Relaxed structures from a DFT study of interstitial Fe in ZnInGaO4 (R3m)

They can include metastable forms and reference structures, such as a clean host or a free molecule. Learned potentials proposed many of the starting structures, and made any amorphous part.

A periodic cell (FeGa25In25O100Zn25, charge +2, atomic moments summing to 3.9 μB), relaxed in r2SCAN:
176
Lattice="-8.2766 -4.7785 8.5883 0 9.557 8.5883 -8.2766 4.7785 -8.5883" pbc="T T T"
Ga -9.933 3.833 -6.06
Ga -6.62 3.831 -6.062
O -8.291 4.777 -6.113
Ga -8.275 6.695 -6.061
O -9.954 3.815 -4.132
O -6.633 3.838 -4.113
O -8.276 6.684 -4.109
In -4.967 4.798 -3.052
In -13.239 1.915 -3.013
In -9.934 1.917 -3.012
In -6.627 1.932 -3.03
In -3.313 1.944 -3.037
In -11.586 4.779 -3.011
In -8.279 4.782 -3.034
In -9.925 7.638 -3.032
In -6.615 7.645 -3.047
In -8.261 10.508 -3.028
O -11.586 2.87 -1.965
O -8.281 2.878 -1.974
O -4.964 2.879 -1.981
O -9.929 5.732 -1.973
O -6.622 5.742 -1.978
O -8.283 8.616 -1.977
Zn -13.236 0.007 0
Zn -9.921 0.002 0
Zn -14.894 2.873 0.002
Zn -11.584 2.869 0.011
Zn -8.271 2.863 -0.001
Zn -5.013 2.942 -0.025
Zn -9.931 5.732 0
Zn -6.629 5.738 -0.015
Zn -8.248 8.537 -0.018
Zn -3.257 0.308 0.121
Zn -9.716 11.351 0.201
O -6.596 1.897 0.544
O -9.932 7.662 0.55
O -13.246 1.914 0.552
O -9.925 1.911 0.551
O -3.306 2.119 0.597
O -11.589 4.786 0.553
O -8.274 4.777 0.556
O -4.964 4.82 0.567
O -6.596 7.638 0.568
O -8.126 10.43 0.595
O -6.567 -0.027 2.428
O -3.31 0.049 2.416
O -9.903 11.456 2.418
Ga -8.261 -0.953 2.517
Ga -4.935 -0.97 2.523
Ga -11.581 -0.945 2.524
O -13.243 0.002 2.5
O -9.915 -0.002 2.496
Ga -13.24 1.914 2.523
Ga -9.927 1.912 2.52
Ga -6.614 1.902 2.518
O -14.899 2.868 2.503
O -11.583 2.869 2.493
O -8.264 2.86 2.497
O -4.982 2.889 2.543
Ga -14.893 4.779 2.529
Ga -11.586 4.781 2.523
Ga -8.28 4.775 2.525
Ga -4.982 4.793 2.521
Ga -1.645 4.796 2.528
O -13.241 5.741 2.502
O -9.931 5.74 2.5
O -6.631 5.735 2.518
Ga -13.243 7.647 2.527
Ga -9.936 7.646 2.526
Ga -6.62 7.636 2.526
Ga -3.313 7.65 2.525
O -11.589 8.621 2.474
O -8.272 8.583 2.544
Ga -11.593 10.515 2.528
Ga -4.954 10.522 2.526
O -6.6 11.478 2.544
Ga -3.311 1.981 2.575
O -1.64 2.895 2.561
O -3.313 5.736 2.566
O -4.969 8.607 2.556
Ga -8.223 10.485 2.578
O -4.937 -0.968 4.456
O -11.584 -0.935 4.474
O -8.249 -0.937 4.465
O -13.241 1.921 4.47
O -9.935 1.916 4.466
O -6.621 1.885 4.467
O -3.312 1.91 4.493
O -14.892 4.779 4.48
O -11.592 4.779 4.47
O -8.291 4.772 4.475
O -5.008 4.782 4.485
O -1.629 4.806 4.504
O -6.633 7.624 4.491
O -13.234 7.655 4.479
O -9.948 7.654 4.475
O -3.316 7.653 4.5
O -11.588 10.542 4.456
O -8.283 10.52 4.495
O -4.949 10.54 4.491
In -3.332 5.691 5.445
In -1.624 8.647 5.445
In -9.926 0.017 5.531
In -11.588 2.871 5.541
In -8.286 2.859 5.532
In -13.236 5.736 5.541
In -9.948 5.733 5.537
In -5.006 8.627 5.464
In -8.268 -2.842 5.551
In -6.612 -0.002 5.559
In -4.98 2.854 5.552
In -6.649 5.727 5.551
In -14.885 8.604 5.556
In -11.589 8.607 5.554
In -8.294 8.601 5.558
O -9.928 -1.9 6.603
O -6.615 -1.904 6.617
O -11.584 0.96 6.605
O -8.274 0.957 6.609
O -4.968 0.952 6.618
O -13.245 3.829 6.608
O -9.932 3.825 6.606
O -6.628 3.82 6.604
O -3.317 3.834 6.587
O -14.911 6.695 6.612
O -11.593 6.693 6.612
O -8.285 6.688 6.608
O -13.237 9.562 6.615
O -9.94 9.561 6.615
O -6.615 9.557 6.597
O -4.922 6.714 6.673
O -1.802 6.778 6.727
O -3.307 9.512 6.673
Fe -3.314 7.651 7.715
Zn -9.881 -1.83 8.558
Zn -11.587 0.973 8.567
Zn -8.273 0.956 8.572
Zn -4.967 0.956 8.591
Zn -6.666 3.74 8.559
Zn -13.236 3.823 8.57
Zn -9.943 3.82 8.567
Zn -3.314 3.813 8.554
Zn -14.825 6.705 8.57
Zn -11.592 6.701 8.575
Zn -8.363 6.695 8.564
Zn -6.586 9.539 8.564
Zn -5.204 6.493 8.709
O -4.824 8.523 9.02
O -8.294 -2.86 9.141
O -6.625 0.005 9.147
O -4.978 2.885 9.141
O -3.327 5.779 9.088
O -14.907 8.6 9.138
O -11.581 8.607 9.144
O -8.249 8.589 9.132
O -1.696 8.601 9.088
O -9.935 0.041 9.16
O -11.589 2.872 9.164
O -8.313 2.852 9.162
O -6.796 5.628 9.184
O -13.221 5.723 9.157
O -9.965 5.717 9.157
O -5.005 6.67 11.004
O -8.269 0.954 11.115
Ga -8.284 2.854 11.117
O -6.635 3.799 11.149
Ga -9.949 5.745 11.11
O -11.59 6.704 11.107
O -8.299 6.697 11.13
O -9.932 3.829 11.155
Ga -6.679 5.704 11.162
O -8.284 2.836 13.092
O -6.617 5.741 13.08
O -9.952 5.774 13.073
O -8.285 4.785 15.174
Zn -8.264 4.794 17.141

A periodic cell (FeGa25In25O100Zn25, charge +3, atomic moments summing to 4.8 μB), relaxed in r2SCAN:
176
Lattice="-8.2766 -4.7785 8.5883 0 9.557 8.5883 -8.2766 4.7785 -8.5883" pbc="T T T"
Ga -9.954 3.832 -6.09
Ga -6.614 3.829 -6.085
Ga -8.281 6.694 -6.07
O -8.283 4.778 -5.989
O -9.996 3.803 -4.123
O -6.571 3.804 -4.118
O -8.286 6.7 -4.072
In -8.285 4.697 -3.24
In -10.009 7.66 -3.158
In -6.56 7.66 -3.168
In -13.261 1.905 -3.071
In -3.305 1.905 -3.069
In -8.284 10.561 -3.054
In -9.956 1.891 -3.025
In -6.611 1.891 -3.023
In -11.631 4.756 -3.046
In -4.935 4.756 -3.042
O -11.607 2.863 -1.99
O -8.283 2.885 -2.025
O -4.96 2.865 -1.987
O -9.88 5.76 -1.928
O -6.686 5.767 -1.927
O -8.279 8.455 -1.808
Zn -8.285 6.537 -1.032
Zn -8.281 2.885 -0.051
Zn -9.942 0.006 0.007
Zn -6.629 0.009 0.006
Zn -11.639 2.795 -0.029
Zn -4.925 2.801 -0.024
Zn -6.38 5.617 0.149
Fe -8.281 8.762 0.149
Zn -10.184 5.611 0.151
O -8.279 4.891 0.448
O -9.938 1.944 0.529
O -6.625 1.945 0.531
O -9.847 7.645 0.452
O -6.706 7.655 0.468
O -8.284 10.579 0.522
O -13.294 1.897 0.555
O -3.273 1.9 0.559
O -11.761 4.695 0.584
O -4.804 4.7 0.588
O -8.281 2.919 2.429
O -9.977 5.732 2.385
O -6.588 5.732 2.389
O -11.563 8.58 2.42
O -8.284 8.633 2.351
O -4.993 8.583 2.445
Ga -11.586 -0.958 2.511
Ga -8.281 -0.952 2.505
Ga -4.978 -0.955 2.511
O -13.244 -0.009 2.494
O -9.937 0.014 2.472
O -6.628 0.015 2.476
O -3.321 -0.005 2.5
Ga -13.251 1.889 2.507
Ga -9.933 1.922 2.505
Ga -6.631 1.923 2.507
Ga -3.312 1.895 2.514
O -11.606 2.845 2.52
O -4.959 2.848 2.523
Ga -14.928 4.779 2.518
Ga -8.281 4.802 2.516
Ga -1.64 4.779 2.523
O -13.286 5.731 2.547
O -3.28 5.733 2.547
Ga -13.251 7.642 2.52
Ga -3.31 7.643 2.521
Ga -11.59 10.51 2.512
Ga -4.971 10.509 2.514
O -9.93 11.476 2.48
O -6.632 11.474 2.485
O -14.902 2.865 2.586
O -1.66 2.866 2.584
Ga -11.659 4.745 2.56
Ga -4.907 4.747 2.568
Ga -9.943 7.638 2.558
Ga -6.618 7.641 2.552
Ga -8.282 10.568 2.585
O -8.284 -0.956 4.445
O -8.284 4.819 4.44
O -11.578 -0.962 4.457
O -4.989 -0.962 4.458
O -13.224 1.864 4.478
O -9.916 1.924 4.45
O -6.651 1.925 4.453
O -3.344 1.869 4.483
O -14.943 4.795 4.505
O -11.581 4.786 4.476
O -4.986 4.785 4.483
O -1.628 4.793 4.51
O -9.908 7.643 4.46
O -6.663 7.642 4.458
O -13.227 7.659 4.464
O -3.336 7.655 4.468
O -11.583 10.491 4.452
O -8.284 10.491 4.487
O -4.982 10.495 4.457
In -8.284 -2.863 5.517
In -9.922 -0.003 5.517
In -6.645 -0.003 5.517
In -11.565 2.86 5.539
In -8.284 2.872 5.541
In -5.003 2.861 5.547
In -13.241 5.752 5.542
In -14.902 8.618 5.521
In -1.666 8.618 5.521
In -9.933 5.736 5.58
In -6.636 5.737 5.58
In -3.329 5.752 5.553
In -11.595 8.603 5.562
In -8.283 8.596 5.611
In -4.974 8.602 5.554
O -9.934 -1.911 6.588
O -6.635 -1.912 6.586
O -4.984 0.95 6.597
O -11.582 0.952 6.596
O -8.284 0.955 6.593
O -13.249 3.816 6.575
O -9.93 3.822 6.604
O -6.64 3.823 6.608
O -3.319 3.816 6.586
O -14.911 6.691 6.599
O -11.592 6.694 6.604
O -8.285 6.686 6.624
O -4.98 6.697 6.608
O -1.655 6.691 6.602
O -13.256 9.561 6.597
O -9.947 9.553 6.617
O -6.621 9.552 6.616
O -3.314 9.561 6.595
Zn -9.924 -1.916 8.542
Zn -6.648 -1.92 8.539
Zn -13.21 3.837 8.538
Zn -11.493 0.954 8.554
Zn -8.281 0.956 8.553
Zn -5.07 0.953 8.553
Zn -9.931 3.82 8.579
Zn -6.638 3.821 8.582
Zn -3.355 3.836 8.554
Zn -11.586 6.694 8.579
Zn -8.285 6.687 8.601
Zn -4.987 6.7 8.584
Zn -14.849 6.757 8.551
Zn -1.718 6.758 8.553
Zn -13.251 9.555 8.561
Zn -3.318 9.561 8.557
O -11.604 2.848 9.132
O -4.968 2.846 9.132
O -8.284 2.854 9.139
O -13.264 5.727 9.124
O -9.945 5.726 9.13
O -6.623 5.727 9.133
O -3.307 5.734 9.123
O -14.929 8.628 9.141
O -11.603 8.603 9.129
O -8.284 8.607 9.125
O -4.965 8.61 9.132
O -1.644 8.633 9.137
O -8.285 -2.871 9.165
O -9.899 -0.029 9.156
O -6.666 -0.031 9.154
O -8.283 0.963 11.122
Ga -8.281 2.872 11.105
O -9.942 3.818 11.079
O -6.62 3.818 11.082
Ga -9.937 5.733 11.098
Ga -6.625 5.734 11.099
O -11.601 6.685 11.071
O -8.281 6.691 11.065
O -4.961 6.687 11.074
O -9.939 5.738 13.039
O -6.628 5.737 13.04
O -8.285 2.889 13.054
O -8.285 4.784 15.171
Zn -8.283 4.803 17.119

A periodic cell (FeGa25In25O100Zn25, charge +2, atomic moments summing to 3.9 μB), relaxed in r2SCAN:
176
Lattice="-8.2766 -4.7785 8.5883 0 9.557 8.5883 -8.2766 4.7785 -8.5883" pbc="T T T"
Ga -9.929 3.823 -6.071
Ga -6.622 3.828 -6.077
O -8.278 4.789 -6.095
Ga -8.277 6.696 -6.072
O -9.926 3.822 -4.122
O -6.622 3.828 -4.132
O -8.262 6.708 -4.125
In -9.927 1.911 -3.064
In -6.624 1.919 -3.061
In -3.322 1.913 -3.062
In -8.269 4.781 -3.068
In -4.978 4.783 -3.062
In -13.235 1.902 -3.038
In -11.569 4.771 -3.036
In -9.917 7.651 -3.038
In -6.623 7.657 -3.039
In -8.275 10.524 -3.02
O -11.588 2.874 -1.985
O -8.278 2.874 -1.997
O -4.97 2.874 -1.996
O -9.931 5.738 -1.993
O -6.624 5.74 -1.992
O -8.272 8.612 -1.983
Zn -6.622 0.02 -0.037
Zn -11.545 2.789 -0.028
Zn -1.694 2.807 -0.023
Zn -8.268 2.868 -0.04
Zn -4.976 2.866 -0.038
Zn -6.618 5.744 -0.03
Zn -3.394 5.745 -0.021
Zn -9.832 5.76 -0.038
Zn -8.278 8.61 -0.008
Zn -4.97 8.609 -0.001
Zn -6.626 11.477 0.001
Fe -13.022 5.552 0.2
O -13.242 1.938 0.537
O -9.95 7.646 0.541
O -6.626 7.647 0.548
O -8.284 10.517 0.544
O -9.896 1.9 0.559
O -6.623 1.92 0.572
O -3.345 1.903 0.558
O -11.4 4.695 0.571
O -8.245 4.763 0.558
O -4.997 4.76 0.56
O -14.9 2.902 2.449
O -13.204 5.704 2.391
Ga -11.593 -0.952 2.519
Ga -8.292 -0.939 2.516
Ga -4.952 -0.94 2.515
O -13.245 0.015 2.49
O -9.941 0.003 2.509
O -3.302 0.002 2.511
Ga -13.246 1.92 2.516
Ga -9.929 1.901 2.517
Ga -6.623 1.917 2.516
Ga -3.314 1.9 2.516
O -11.578 2.853 2.518
O -1.666 2.85 2.528
Ga -14.907 4.788 2.53
Ga -8.259 4.791 2.515
Ga -4.982 4.789 2.518
O -9.907 5.742 2.532
O -6.621 5.749 2.51
O -3.337 5.742 2.528
Ga -13.255 7.647 2.524
Ga -9.937 7.652 2.518
Ga -6.623 7.656 2.52
Ga -3.309 7.651 2.519
O -11.614 8.589 2.456
O -8.285 8.602 2.492
O -4.962 8.604 2.49
Ga -11.59 10.512 2.515
Ga -8.279 10.516 2.513
Ga -4.967 10.518 2.513
O -9.94 11.467 2.491
O -6.624 11.474 2.486
O -6.622 0.002 2.568
O -8.282 2.877 2.568
O -4.963 2.874 2.568
Ga -11.523 4.748 2.579
Ga -1.71 4.753 2.565
O -13.269 7.629 4.448
O -11.599 -0.952 4.468
O -8.318 -0.942 4.485
O -4.927 -0.949 4.482
O -13.258 1.931 4.463
O -9.955 1.885 4.484
O -6.626 1.921 4.486
O -3.298 1.88 4.486
O -14.895 4.813 4.453
O -11.598 4.789 4.49
O -8.256 4.818 4.486
O -4.993 4.814 4.487
O -1.654 4.788 4.484
O -9.95 7.66 4.467
O -6.624 7.662 4.469
O -3.3 7.661 4.466
O -11.591 10.5 4.464
O -8.278 10.52 4.457
O -4.971 10.521 4.457
In -6.622 -0.05 5.42
In -8.329 2.903 5.42
In -4.921 2.897 5.424
In -11.594 8.605 5.546
In -8.281 8.619 5.528
In -4.968 8.62 5.527
In -1.656 8.606 5.546
In -8.293 -2.875 5.551
In -9.956 -0.004 5.554
In -11.609 2.871 5.56
In -13.251 5.744 5.582
In -9.94 5.761 5.556
In -6.623 5.766 5.557
In -3.309 5.758 5.555
In -14.903 8.602 5.563
O -9.938 -1.902 6.603
O -6.626 -1.901 6.581
O -11.591 0.958 6.605
O -13.253 3.831 6.612
O -9.929 3.828 6.583
O -3.322 3.824 6.584
O -14.904 6.699 6.615
O -11.595 6.704 6.611
O -8.276 6.701 6.605
O -4.971 6.701 6.605
O -1.654 6.702 6.607
O -13.246 9.553 6.603
O -9.935 9.565 6.598
O -6.624 9.568 6.594
O -3.314 9.566 6.597
O -8.193 1.02 6.67
O -5.072 1.005 6.675
O -6.621 3.727 6.677
Zn -6.618 1.921 7.623
Zn -6.627 -1.906 8.546
Zn -9.927 3.826 8.553
Zn -3.333 3.812 8.552
Zn -11.59 6.697 8.585
Zn -1.66 6.691 8.58
Zn -8.323 6.765 8.566
Zn -4.924 6.765 8.566
Zn -13.244 9.561 8.578
Zn -9.935 9.557 8.559
Zn -3.307 9.56 8.558
Zn -8.506 0.841 8.718
Zn -6.622 4.087 8.736
O -8.281 -2.846 9.128
O -6.633 0.089 9.062
O -8.211 2.836 9.067
O -5.048 2.819 9.082
O -11.575 2.864 9.13
O -13.243 5.74 9.132
O -9.919 5.733 9.13
O -3.332 5.724 9.127
O -14.9 8.615 9.131
O -11.587 8.612 9.136
O -8.271 8.646 9.148
O -4.972 8.648 9.147
O -1.661 8.606 9.134
O -10.084 -0.077 9.172
O -6.625 5.917 9.169
O -8.311 0.94 11.009
O -9.91 3.813 11.043
O -6.626 3.871 11.011
Ga -8.271 2.868 11.106
Ga -9.933 5.735 11.106
O -11.584 6.692 11.078
O -8.294 6.717 11.115
O -4.952 6.714 11.111
Ga -6.624 5.803 11.151
O -8.26 2.86 13.036
O -9.936 5.724 13.053
O -6.624 5.737 13.07
O -8.282 4.777 15.193
Zn -8.28 4.781 17.166

A periodic cell (FeGa9In9O36Zn9, charge +1, atomic moments summing to 3 μB), relaxed in r2SCAN:
64
Lattice="-4.966 -8.6013 0 4.966 -8.6013 0 -1.6553 -4.7785 8.5883" pbc="T T T"
Zn 3.299 -11.477 0.002
Zn -3.29 -11.443 0.013
Zn -4.941 -8.587 0.011
Zn -1.654 -8.593 0.022
Zn 1.734 -8.735 0.224
Zn -0.078 -5.608 0.22
O -0.028 -15.277 0.545
O 1.65 -6.694 0.54
O -1.629 -12.437 0.558
O 1.628 -12.411 0.557
O -0.029 -9.622 0.595
O 3.403 -9.601 0.608
O -3.293 -9.542 0.555
O -1.689 -6.69 0.589
O 0.013 -3.728 0.602
O 0.018 -17.191 2.532
Ga 0.005 -15.289 2.508
O 1.649 -14.342 2.482
Ga 1.684 -12.451 2.499
Ga -1.668 -12.437 2.484
O 3.306 -11.475 2.537
O -3.31 -11.439 2.529
Ga -3.299 -9.53 2.521
Ga -0.014 -9.53 2.517
O -1.654 -8.583 2.501
O 1.676 -8.614 2.455
Ga 1.647 -6.695 2.528
O -0.003 -5.715 2.464
O -1.663 -14.359 2.558
Ga 3.35 -9.571 2.57
Ga -1.67 -6.685 2.571
Ga 0.001 -3.793 2.562
O 0.027 -11.468 2.677
O -1.713 -12.443 4.422
O -1.663 -18.157 4.488
O -3.375 -15.315 4.469
O 0.038 -15.284 4.473
O -4.986 -12.452 4.495
O 1.739 -12.515 4.472
O -3.288 -9.525 4.481
O -0.02 -9.433 4.458
O -1.647 -6.679 4.503
In 0.104 -11.407 5.116
In -1.674 -14.397 5.39
In -3.373 -11.433 5.442
In 0 -17.194 5.549
In 1.663 -14.353 5.603
In 3.307 -11.471 5.585
In -1.667 -8.574 5.597
In 1.651 -8.595 5.589
In 0 -5.731 5.598
O -1.671 -16.24 6.571
O -3.208 -13.32 6.614
O -4.984 -10.504 6.6
O 1.624 -10.52 6.55
O -3.323 -7.65 6.633
O -0.002 -7.636 6.643
O -1.649 -4.779 6.64
O -0.061 -13.623 6.778
O -1.855 -10.445 6.76
Fe -1.189 -12.168 7.102
Zn -1.655 -16.253 8.513
Zn 1.637 -10.532 8.516
Zn -0.011 -19.122 8.572

A periodic cell (FeGa9In9O36Zn9, charge +3, atomic moments summing to 4.8 μB), relaxed in r2SCAN:
64
Lattice="-4.966 -8.6013 0 4.966 -8.6013 0 -1.6553 -4.7785 8.5883" pbc="T T T"
Zn -0.002 -17.124 0.005
Zn -3.331 -11.403 0.011
Zn 3.343 -11.413 0.023
Zn -1.688 -8.569 0.018
Zn 1.69 -8.577 0.043
Zn -0.005 -5.677 0.025
Fe 0.005 -11.293 0.21
Zn -3.081 -5.79 0.208
Zn 3.098 -5.781 0.217
O 0.006 -15.147 0.518
O -1.577 -12.369 0.528
O 1.587 -12.38 0.53
O -3.326 -9.5 0.587
O 0.002 -9.483 0.605
O 3.327 -9.509 0.604
O 0.005 -3.789 0.594
O -1.532 -6.728 0.667
O 1.54 -6.728 0.659
O 0.009 -11.417 2.414
O 0.012 -17.121 2.548
O -1.676 -14.292 2.458
O 1.683 -14.297 2.479
O -3.278 -11.44 2.491
O 3.301 -11.446 2.541
Ga -3.301 -9.522 2.547
Ga 0.002 -15.222 2.565
Ga -1.657 -12.386 2.614
Ga 1.661 -12.395 2.606
Ga -0.005 -9.499 2.646
Ga 3.326 -9.511 2.556
O -1.643 -8.584 2.581
O 1.65 -8.582 2.619
Ga -1.614 -6.678 2.638
Ga 1.626 -6.667 2.625
O 0.011 -5.688 2.634
Ga 0.025 -3.79 2.553
O -1.639 -18.119 4.528
O -0.027 -15.212 4.52
O -4.914 -12.372 4.508
O -1.615 -12.393 4.516
O 1.595 -12.391 4.521
O -3.297 -9.561 4.505
O -3.251 -15.243 4.559
O -0.009 -9.591 4.557
O -1.667 -6.661 4.551
In 3.32 -11.5 5.427
In 0.062 -17.143 5.461
In 1.61 -8.555 5.492
In -1.645 -14.28 5.622
In 1.659 -14.307 5.639
In -3.29 -11.441 5.589
In -1.662 -8.574 5.623
In 0.002 -5.695 5.607
In -0.01 -11.449 5.664
O 0.017 -7.62 6.641
O -1.655 -4.705 6.629
O -0.003 -13.357 6.681
O -3.299 -13.344 6.656
O -1.668 -10.486 6.667
O -5.018 -10.436 6.708
O 1.725 -10.442 6.717
O -3.338 -7.625 6.65
O -1.646 -16.349 6.823
Zn -1.637 -18.27 7.598

A periodic cell (FeGa9In9O36Zn9, charge +4, net moment 4 μB), relaxed in HSE06:
64
Lattice="-4.966 -8.6013 0 4.966 -8.6013 0 -1.6553 -4.7785 8.5883" pbc="T T T"
Zn -0.002 -17.146 0.033
Zn 1.573 -14.261 0.032
Zn -3.254 -11.447 0.033
Zn 3.267 -11.427 0.017
Zn -1.855 -8.709 0.214
Zn 1.88 -8.669 0.226
Fe -0.079 -5.586 0.314
O 0.012 -9.425 0.523
O -1.539 -6.68 0.496
O 0.023 -3.826 0.533
O -0.058 -15.258 0.605
O -1.629 -12.383 0.614
O 1.63 -12.355 0.581
O 1.558 -6.637 0.573
O -3.427 -9.601 0.668
O 3.431 -9.589 0.673
O -0.051 -5.656 2.288
O 1.688 -14.326 2.413
Ga 1.667 -12.394 2.532
O 3.34 -11.461 2.533
O -1.681 -8.56 2.465
O 1.676 -8.572 2.499
Ga 0.007 -15.259 2.556
O -1.675 -14.289 2.634
Ga -1.648 -12.367 2.563
O -3.333 -11.456 2.593
O 0.008 -11.396 2.602
Ga -3.341 -9.541 2.644
Ga -0.003 -9.5 2.576
Ga 3.36 -9.547 2.641
Ga 1.673 -6.67 2.591
O 0.019 -17.158 2.657
Ga -1.702 -6.68 2.664
Ga -0.007 -3.743 2.686
O -1.67 -18.143 4.549
O -3.42 -15.233 4.487
O 0.063 -15.217 4.509
O 1.699 -12.451 4.481
O -0.064 -9.483 4.547
O -1.622 -6.639 4.525
O -4.978 -12.463 4.563
O -1.667 -12.317 4.586
O -3.238 -9.532 4.595
In -1.664 -14.353 5.369
In 0.101 -11.429 5.399
In -3.398 -11.417 5.545
In -0.007 -17.152 5.592
In 1.666 -14.297 5.614
In 3.294 -11.436 5.629
In 1.645 -8.565 5.604
In -1.653 -8.516 5.641
In -0.018 -5.708 5.682
O -1.675 -16.157 6.578
O -4.977 -10.474 6.65
O 1.605 -10.488 6.614
O -3.311 -7.595 6.648
O -3.237 -13.297 6.718
O -0.056 -13.264 6.697
O 0 -7.61 6.67
O -1.669 -4.741 6.664
O -1.708 -10.524 7.091
Zn -1.628 -12.548 7.586
Zn -1.657 -16.174 8.55
Zn -3.318 -19.05 8.57

A periodic cell (FeGa9In9O36Zn9, charge +3, net moment 5 μB), relaxed in HSE06:
64
Lattice="-4.966 -8.6013 0 4.966 -8.6013 0 -1.6553 -4.7785 8.5883" pbc="T T T"
Zn -0.01 -17.145 0.032
Zn 1.622 -14.271 0.03
Zn -3.287 -11.439 0.045
Zn 3.274 -11.431 0.029
Zn -1.872 -8.653 0.226
Zn 1.868 -8.657 0.219
Fe -0.001 -5.567 0.227
O -0.002 -9.417 0.525
O -1.564 -6.648 0.511
O -0.027 -15.254 0.602
O -1.646 -12.379 0.613
O 1.63 -12.356 0.593
O 1.588 -6.634 0.551
O -0.005 -3.763 0.609
O -3.427 -9.588 0.667
O 3.419 -9.584 0.675
O -0.009 -5.684 2.421
O 1.685 -14.312 2.458
O -1.682 -8.554 2.473
O 1.672 -8.563 2.492
O 0.007 -17.155 2.64
Ga 0.013 -15.258 2.557
O -1.673 -14.308 2.604
Ga -1.654 -12.377 2.563
Ga 1.655 -12.387 2.552
O 3.316 -11.451 2.585
O -3.327 -11.447 2.616
O -0.001 -11.389 2.576
Ga -3.345 -9.534 2.636
Ga -0.007 -9.492 2.572
Ga 3.348 -9.542 2.645
Ga -1.668 -6.654 2.633
Ga 1.654 -6.66 2.605
Ga -0.013 -3.763 2.654
O -3.39 -15.259 4.52
O 0.057 -15.235 4.515
O -1.658 -12.371 4.546
O 1.658 -12.435 4.509
O -0.042 -9.477 4.528
O -1.637 -6.652 4.528
O -1.672 -18.127 4.556
O -4.982 -12.448 4.563
O -3.258 -9.515 4.572
In -1.658 -14.366 5.394
In -3.374 -11.416 5.513
In 0.052 -11.409 5.451
In -0.005 -17.161 5.608
In 1.664 -14.303 5.607
In 3.295 -11.437 5.616
In 1.646 -8.567 5.626
In -1.656 -8.539 5.625
In -0.022 -5.712 5.656
O -1.666 -16.17 6.606
O -4.969 -10.479 6.642
O 1.62 -10.486 6.626
O -3.253 -13.313 6.712
O -0.067 -13.299 6.709
O -3.308 -7.606 6.655
O -0.013 -7.617 6.675
O -1.673 -4.745 6.662
O -1.65 -10.615 6.838
Zn -1.656 -12.546 7.572
Zn -3.293 -19.053 8.584
Zn -1.661 -16.171 8.576

A periodic cell (FeGa9In9O36Zn9, charge +2, net moment 4 μB), relaxed in HSE06:
64
Lattice="-4.966 -8.6013 0 4.966 -8.6013 0 -1.6553 -4.7785 8.5883" pbc="T T T"
Zn -0.208 -11.643 0.119
Zn 1.703 -8.333 0.12
Zn -1.459 -2.981 0.187
O 0.141 -9.638 0.422
O 1.645 -12.386 0.496
O -3.307 -9.558 0.538
O 3.273 -9.567 0.496
O -1.653 -6.693 0.538
O -0.002 -15.29 0.551
O -1.783 -12.496 0.615
O 1.653 -6.542 0.615
O 0.11 -3.886 0.622
O -0.02 -11.481 2.431
O 3.327 -11.477 2.436
O -1.601 -8.631 2.406
O 1.657 -8.575 2.431
O -0.003 -17.215 2.509
Ga 0.004 -15.292 2.507
O 1.666 -14.325 2.508
Ga 1.652 -12.42 2.508
Ga -3.29 -9.555 2.502
Ga 0.032 -9.574 2.517
Ga 3.306 -9.554 2.508
Ga -1.646 -6.707 2.502
O -1.647 -14.339 2.602
Ga -1.688 -12.433 2.577
O -3.308 -11.449 2.578
Ga 1.647 -6.655 2.577
O -0.014 -5.744 2.579
Ga 0.033 -3.841 2.591
O -1.698 -18.165 4.45
O 1.64 -12.382 4.45
O -3.324 -15.326 4.505
O 0.01 -15.296 4.475
O -4.974 -12.418 4.505
O -1.631 -12.394 4.505
O 0.018 -9.567 4.453
O -3.271 -9.517 4.47
O -1.67 -6.743 4.47
In -0.011 -17.248 5.411
In -1.69 -14.314 5.449
In 1.69 -14.301 5.412
In -1.643 -8.608 5.537
In -3.313 -11.458 5.556
In 0.003 -11.452 5.552
In 3.307 -11.466 5.558
In 1.643 -8.61 5.551
In -0.009 -5.735 5.556
O -1.604 -16.227 6.643
O -3.302 -13.383 6.583
O 0.01 -13.432 6.644
O -4.972 -10.487 6.569
O -1.656 -10.491 6.596
O 1.652 -10.509 6.601
O -0.018 -7.653 6.595
O -1.679 -4.784 6.57
O -3.445 -7.566 6.697
Fe 0.002 -15.291 7.663
Zn -4.96 -10.52 8.541
Zn -1.646 -4.781 8.541
Zn -3.275 -13.401 8.558
Zn -1.681 -10.514 8.557
Zn 1.673 -10.523 8.558
Zn -0.012 -7.622 8.557

A periodic cell (FeGa9In9O36Zn9, charge +1, net moment 3 μB), relaxed in HSE06:
64
Lattice="-4.966 -8.6013 0 4.966 -8.6013 0 -1.6553 -4.7785 8.5883" pbc="T T T"
Zn -3.344 -5.957 0.206
Zn -1.483 -2.734 0.208
O -1.636 -12.403 0.517
O 1.691 -12.448 0.455
O -0.013 -9.593 0.517
O 1.609 -6.668 0.543
O -0.096 -15.354 0.568
O -3.354 -9.538 0.567
O 3.312 -9.45 0.568
O -1.598 -6.75 0.583
O 0.076 -3.851 0.583
O 1.653 -14.344 2.392
O 3.314 -11.468 2.393
Ga -0.055 -15.235 2.476
O -1.699 -14.309 2.456
Ga -1.645 -12.412 2.491
Ga 1.666 -12.434 2.509
O -3.293 -11.463 2.512
O 0.031 -11.49 2.472
Ga -3.298 -9.569 2.5
Ga -0.009 -9.578 2.491
Ga 3.231 -9.543 2.476
O -1.655 -8.625 2.511
O 1.607 -8.582 2.456
Ga -1.64 -6.717 2.538
Ga 1.619 -6.673 2.499
Ga 0.028 -3.829 2.538
O -0.026 -5.723 2.578
O -0.041 -17.182 2.669
O -3.316 -15.292 4.441
O 0.005 -15.116 4.397
O -1.647 -12.425 4.446
O 1.68 -12.443 4.443
O 3.158 -9.655 4.397
O 0.001 -9.57 4.446
O -4.989 -12.372 4.469
O -3.3 -9.568 4.459
O -1.717 -6.703 4.469
In -0.181 -17.103 4.953
In -3.295 -11.491 5.505
In 0.009 -11.477 5.501
In -1.631 -8.609 5.506
In -0.01 -5.732 5.476
In -1.69 -14.301 5.554
In 1.648 -14.317 5.576
In 3.288 -11.477 5.576
In 1.605 -8.594 5.554
O -1.695 -16.227 6.489
O -3.346 -13.38 6.576
O -0.005 -13.369 6.591
O -1.647 -10.521 6.559
O 1.64 -10.519 6.591
O -0.02 -7.62 6.576
O -1.649 -4.785 6.568
O -4.968 -10.704 6.753
O -3.147 -7.552 6.755
Fe -4.175 -9.06 7.114
Zn -1.641 -16.26 8.481
Zn -4.939 -16.239 8.545
Zn -3.309 -13.415 8.546
Zn -1.674 -10.507 8.526
Zn -1.656 -4.784 8.502
Zn -0.053 -13.343 8.561
Zn 1.593 -10.493 8.561
